Relaxed structures: In2GaAlAs4

A uniaxial stress strained In2GaAlAs4 along [0001]. Positive strain is tensile. Indices refer to the conventional cell of the ordered crystal (R3m). The atoms and the rest of the lattice relaxed, so that the only stress is the imposed one.

In2GaAlAs4 (R3m), -0.75% uniaxial strain along [0001], relaxed in LDA (VASP):
{"group": "R3m", "cell": {"a": 4.133, "c": 40.159}, "sites": [["Al", "3a", 0, 0, 0.748], ["As", "3a", 0, 0, 0.1877], ["As", "3a", 0, 0, 0.4326], ["As", "3a", 0, 0, 0.6873], ["As", "3a", 0, 0, 0.9422], ["Ga", "3a", 0, 0, 0.0024], ["In", "3a", 0, 0, 0.2522], ["In", "3a", 0, 0, 0.4975]]}

In2GaAlAs4 (R3m), -1.5% uniaxial strain along [0001], relaxed in LDA (VASP):
{"group": "R3m", "cell": {"a": 4.141, "c": 39.856}, "sites": [["Al", "3a", 0, 0, 0.7482], ["As", "3a", 0, 0, 0.1876], ["As", "3a", 0, 0, 0.4324], ["As", "3a", 0, 0, 0.6872], ["As", "3a", 0, 0, 0.9421], ["Ga", "3a", 0, 0, 0.0025], ["In", "3a", 0, 0, 0.2524], ["In", "3a", 0, 0, 0.4977]]}

In2GaAlAs4 (R3m), -2.25% uniaxial strain along [0001], relaxed in LDA (VASP):
{"group": "R3m", "cell": {"a": 4.149, "c": 39.552}, "sites": [["Al", "3a", 0, 0, 0.2517], ["As", "3a", 0, 0, 0.0581], ["As", "3a", 0, 0, 0.3129], ["As", "3a", 0, 0, 0.5677], ["As", "3a", 0, 0, 0.8125], ["Ga", "3a", 0, 0, 0.9973], ["In", "3a", 0, 0, 0.5022], ["In", "3a", 0, 0, 0.7475]]}

In2GaAlAs4 (R3m), -2.25% uniaxial strain along [0001], other dimensions held, relaxed in LDA (VASP):
{"group": "R3m", "cell": {"a": 4.126, "c": 39.552}, "sites": [["Al", "3a", 0, 0, 0.2517], ["As", "3a", 0, 0, 0.058], ["As", "3a", 0, 0, 0.3129], ["As", "3a", 0, 0, 0.5677], ["As", "3a", 0, 0, 0.8125], ["Ga", "3a", 0, 0, 0.9974], ["In", "3a", 0, 0, 0.5023], ["In", "3a", 0, 0, 0.7476]]}
